Relaxed structures: TaGaOCl4

In TaGaOCl4, a fraction x of the Cl atoms was replaced by Br. Every composition used one cell of 14 atoms with 8 of these sites, and the atoms and the lattice relaxed.

TaGaOCl4 (P1), relaxed in rev-vdW-DF2 (VASP):
14
Lattice="-6.125 1.94 0.1715 -0.0003 7.759 0.0004 1.9105 -3.8799 -6.8052" pbc="T T T"
Cl -0.216 -1.532 -5.493
Cl -0.216 2.348 -5.492
Cl -3.112 0.405 -4.453
Cl -3.112 4.284 -4.453
Ta 0.955 -1.623 -3.403
O 0.955 0.378 -3.403
Ta 0.955 2.256 -3.402
O 0.955 4.258 -3.402
Cl -1.103 2.344 -2.181
Cl -1.103 6.223 -2.181
Cl -3.999 4.287 -1.141
Cl -3.999 8.167 -1.141
Ga 0 0.276 0
Ga 0 4.156 0

TaGaOBr4 (P1), relaxed in rev-vdW-DF2 (VASP):
14
Lattice="-6.6154 1.9354 0.1202 -0.0003 7.7408 0 1.9975 -3.8704 -7.1438" pbc="T T T"
Br -0.258 -1.562 -5.802
Br -0.258 2.309 -5.802
Br -3.406 0.373 -4.737
Br -3.406 4.243 -4.737
O 0.999 0.371 -3.572
O 0.999 4.241 -3.572
Ta -5.616 0.366 -3.451
Ta -5.616 4.236 -3.451
Br -1.212 2.308 -2.287
Br -1.212 6.179 -2.287
Br -4.359 4.244 -1.221
Br -4.359 8.114 -1.221
Ga -0.003 0.361 0.001
Ga -0.003 4.232 0.001
